Relaxed structures: Zn2SSe

The crystal structure of Zn2SSe was changed from P3m1 to R3m or P-4m2. The composition was held, and the atoms and the lattice relaxed within each structure's symmetry.

Zn2SSe (P3m1), relaxed in PBE (CP2K):
{"group": "P3m1", "cell": {"a": 3.959, "c": 25.925}, "sites": [["S", "1a", 0, 0, 0.3435], ["S", "1a", 0, 0, 0.975], ["S", "1b", "1/3", "2/3", 0.0942], ["S", "1c", "2/3", "1/3", 0.4634], ["Se", "1a", 0, 0, 0.7185], ["Se", "1b", "1/3", "2/3", 0.588], ["Se", "1c", "2/3", "1/3", 0.2175], ["Se", "1c", "2/3", "1/3", 0.8492], ["Zn", "1a", 0, 0, 0.2522], ["Zn", "1a", 0, 0, 0.6227], ["Zn", "1a", 0, 0, 0.884], ["Zn", "1b", "1/3", "2/3", 0.0034], ["Zn", "1b", "1/3", "2/3", 0.4919], ["Zn", "1c", "2/3", "1/3", 0.1215], ["Zn", "1c", "2/3", "1/3", 0.372], ["Zn", "1c", "2/3", "1/3", 0.7533]]}

Zn2SSe (P-4m2), relaxed in PBE (CP2K):
{"group": "P-4m2", "cell": {"a": 3.959, "c": 5.606}, "sites": [["S", "1b", 0.5, 0.5, 0], ["Se", "1d", 0, 0, 0.5], ["Zn", "2g", 0, 0.5, 0.2344]]}
